Relaxed structures: Hf2Mo2CN

Films of Hf2Mo2CN with (100) faces were cut to different thicknesses. Each has the bulk's composition, and bare surfaces. Indices refer to the conventional cell of the ordered crystal (Cmmm). The in-plane lattice was held at the bulk's, and all atoms relaxed.

The (100) surface of Hf2Mo2CN (Cmmm), 3.5 Å film, relaxed in PBEsol (Quantum ESPRESSO):
6
Lattice="3.1108 0 0 0 7.6166 0 0 0 15.7969" pbc="T T F"
Mo 1.555 3.808 6.632
N 1.555 0 7.898
Hf 0 1.516 7.898
C 0 3.808 7.898
Hf 0 6.101 7.898
Mo 1.555 3.808 9.165

The (100) surface of Hf2Mo2CN (Cmmm), 7.0 Å film, relaxed in PBEsol (Quantum ESPRESSO):
12
Lattice="3.1108 0 0 0 7.6166 0 0 0 19.2802" pbc="T T F"
Mo 1.555 3.808 6.663
N 1.555 0 7.713
Hf 0 1.519 7.908
C 0 3.808 7.897
Hf 0 6.098 7.908
Mo 1.555 3.808 9.343
Mo 1.555 0 9.937
C 0 0 11.384
Hf 0 2.29 11.372
Hf 0 5.327 11.372
N 1.555 3.808 11.567
Mo 1.555 0 12.617

The (100) surface of Hf2Mo2CN (Cmmm), 10.4 Å film, relaxed in PBEsol (Quantum ESPRESSO):
18
Lattice="3.1108 0 0 0 7.6166 0 0 0 22.7636" pbc="T T F"
Mo 1.555 3.808 6.635
N 1.555 0 7.712
Hf 0 1.517 7.91
C 0 3.808 7.881
Hf 0 6.099 7.91
Mo 1.555 3.808 9.32
Mo 1.555 0 9.944
C 0 0 11.382
Hf 0 2.231 11.382
N 1.555 3.808 11.382
Hf 0 5.385 11.382
Mo 1.555 0 12.82
Mo 1.555 3.808 13.444
Hf 0 1.517 14.854
C 0 3.808 14.883
Hf 0 6.099 14.854
N 1.555 0 15.052
Mo 1.555 3.808 16.128

The (100) surface of Hf2Mo2CN (Cmmm), 13.9 Å film, relaxed in PBEsol (Quantum ESPRESSO):
24
Lattice="3.1108 0 0 0 7.6166 0 0 0 26.2469" pbc="T T F"
Mo 1.555 3.808 6.629
N 1.555 0 7.746
Hf 0 1.52 7.922
C 0 3.808 7.868
Hf 0 6.097 7.922
Mo 1.555 3.808 9.308
Mo 1.555 0 9.971
C 0 0 11.384
Hf 0 2.242 11.371
N 1.555 3.808 11.381
Hf 0 5.375 11.371
Mo 1.555 0 12.79
Mo 1.555 3.808 13.456
N 1.555 0 14.866
Hf 0 1.567 14.876
C 0 3.808 14.863
Hf 0 6.05 14.876
Mo 1.555 3.808 16.276
Mo 1.555 0 16.939
Hf 0 2.288 18.325
Hf 0 5.328 18.325
C 0 0 18.379
N 1.555 3.808 18.501
Mo 1.555 0 19.618
